Relaxed structures: YSc2N3

Hydrostatic pressure was applied to YSc2N3. The atoms and the lattice relaxed at each pressure.

YSc2N3 (P-3m1), at 3 GPa, relaxed in PBE (Quantum ESPRESSO):
{"group": "P-3m1", "cell": {"a": 3.269, "c": 16.009}, "sites": [["N", "2c", 0, 0, 0.2603], ["N", "2d", "1/3", "2/3", 0.4201], ["N", "2d", "1/3", "2/3", 0.9201], ["Sc", "1a", 0, 0, 0], ["Sc", "1b", 0, 0, 0.5], ["Sc", "2d", "1/3", "2/3", 0.6596], ["Y", "2d", "1/3", "2/3", 0.1702]]}

YSc2N3 (P-3m1), at 6 GPa, relaxed in PBE (Quantum ESPRESSO):
{"group": "P-3m1", "cell": {"a": 3.253, "c": 15.931}, "sites": [["N", "2c", 0, 0, 0.2605], ["N", "2d", "1/3", "2/3", 0.4202], ["N", "2d", "1/3", "2/3", 0.9201], ["Sc", "1a", 0, 0, 0], ["Sc", "1b", 0, 0, 0.5], ["Sc", "2d", "1/3", "2/3", 0.6595], ["Y", "2d", "1/3", "2/3", 0.1702]]}

YSc2N3 (P-3m1), at 12 GPa, relaxed in PBE (Quantum ESPRESSO):
{"group": "P-3m1", "cell": {"a": 3.223, "c": 15.79}, "sites": [["N", "2c", 0, 0, 0.2608], ["N", "2d", "1/3", "2/3", 0.4203], ["N", "2d", "1/3", "2/3", 0.9202], ["Sc", "1a", 0, 0, 0], ["Sc", "1b", 0, 0, 0.5], ["Sc", "2d", "1/3", "2/3", 0.6593], ["Y", "2d", "1/3", "2/3", 0.1703]]}
